Crystal record: Sn2SiGe4C (Pm)

This crystal was derived from Sn2Ge5C (Pm; itself made from Ge by substitution) by replacing 20% of the Ge by Si in an ordered pattern.

The geometry is from r2SCAN (VASP, 520 eV cutoff) under symmetry constraints. Single-point runs followed with the hybrid HSE06 (VASP). Values from PBEsol (VASP) and the machine-learned potential PET-OMat-S follow a separate relaxation.

Computing times, on virtual CPUs of a shared AMD EPYC server
Method | k-points | One run
r2SCAN (VASP) | 6×9×6 | 3.5 min on 8 CPUs
PBEsol (VASP) | 6×9×6 | 3.1 min on 4 CPUs
HSE06 (VASP) | 6×8×6 | 1.7 h on 16 CPUs
PET-OMat-S | n/a | under 1 s on 1 CPU
One run is the wall time to compute the 8-atom cell from scratch, at fixed geometry with those k-points, plus any analysis of its bands, orbitals and charges, which differs between methods. HSE06 (VASP) takes its exact exchange from every second k-point along each axis.

The formation energy's elemental references include diamond-cubic C. HSE06 tends to make a metal's bands too wide and its moments too large, so a GGA is often nearer to measurement. The density of states is a broadened average over interpolated bands, and can be 20% or more from the value at the Fermi level itself.

Property | r2SCAN | HSE06 | PBEsol | PET-OMat-S
Formation energy (eV/atom) | 0.334 | n/a | 0.325 | 0.316
Volume per atom (Å³) | 22.07 | n/a | 21.87 | 22.78
Bulk modulus (GPa) | n/a | n/a | n/a | 61
Density of states within 0.4 eV of E_F (states/eV per atom) | 0.14 | 0.08 | 0.19 | n/a

It has no band gap in r2SCAN. It has none in HSE06 either. The tight-binding model GFN1-xTB has no result, as it relaxes the crystal to another structure.

At 0 K, PET-OMat-S finds no imaginary vibration in a supercell of 64 atoms. In r2SCAN it is unstable against its elements.

data_Sn2SiGe4C
_symmetry_space_group_name_H-M 'Pm'
_symmetry_Int_Tables_number 6
_cell_length_a 6.873
_cell_length_b 3.966
_cell_length_c 6.907
_cell_angle_alpha 90
_cell_angle_beta 110.36
_cell_angle_gamma 90
loop_
_atom_site_label
_atom_site_fract_x
_atom_site_fract_y
_atom_site_fract_z
C1 0.0079 0.5 0.4846
Si1 0.8902 0.5 0.1856
Ge1 0.5113 0.5 0.0041
Ge2 0.3857 0 0.1234
Ge3 0.4815 0 0.4901
Ge4 0.3375 0.5 0.6061
Sn1 0.9945 0 0.0156
Sn2 0.8915 0 0.5904